Relaxed structures: HfTiN

One point defect at a time was put into HfTiN: N vacancy (next to 4 Hf and 2 Ti); N vacancy (next to 2 Hf and 4 Ti); N interstitial. The perfect cell has 24 atoms. Its lattice was held, and the atoms relaxed.

A neutral N vacancy (next to 4 Hf and 2 Ti) in HfTiN (Cmmm), 24-atom cell, relaxed in PBE (Quantum ESPRESSO):
{"group": "Immm", "cell": {"a": 7.03, "b": 7.561, "c": 12.615}, "sites": [["Hf", "8l", 0, 0.2893, 0.1289], ["Hf", "8l", 0, 0.2914, 0.3759], ["N", "2b", 0, 0.5, 0.5], ["N", "4i", 0, 0, 0.1245], ["N", "4i", 0, 0, 0.3765], ["N", "4j", 0, 0.5, 0.2532], ["Ti", "4e", 0.1969, 0, 0], ["Ti", "4f", 0.2015, 0, 0.5], ["Ti", "8m", 0.1995, 0, 0.2516]]}

A neutral N vacancy (next to 2 Hf and 4 Ti) in HfTiN (Cmmm), 24-atom cell, relaxed in PBE (Quantum ESPRESSO):
{"group": "Immm", "cell": {"a": 7.03, "b": 7.561, "c": 12.615}, "sites": [["Hf", "4g", 0, 0.2859, 0], ["Hf", "4h", 0, 0.2951, 0.5], ["Hf", "8l", 0, 0.2908, 0.2486], ["N", "2c", 0, 0, 0.5], ["N", "4i", 0, 0, 0.2539], ["N", "4j", 0, 0.5, 0.1229], ["N", "4j", 0, 0.5, 0.3739], ["Ti", "8m", 0.1986, 0, 0.375], ["Ti", "8m", 0.203, 0, 0.1323]]}

A neutral N interstitial in HfTiN (Cmmm), 24-atom cell, relaxed in PBE (Quantum ESPRESSO):
{"group": "C2/m", "cell": {"a": 10.324, "b": 12.615, "c": 7.03, "beta": 132.92}, "sites": [["Hf", "8j", 0.0406, 0.1263, 0.2997], ["Hf", "8j", 0.0419, 0.3775, 0.3084], ["N", "2d", 0, 0.5, 0.5], ["N", "4f", 0.25, 0.25, 0.5], ["N", "4i", 0.2404, 0, 0.4949], ["N", "8j", 0.249, 0.3755, 0.9975], ["Ti", "4i", 0.2369, 0, 0.1857], ["Ti", "4i", 0.245, 0.5, 0.1948], ["Ti", "8j", 0.2375, 0.2521, 0.1861]]}
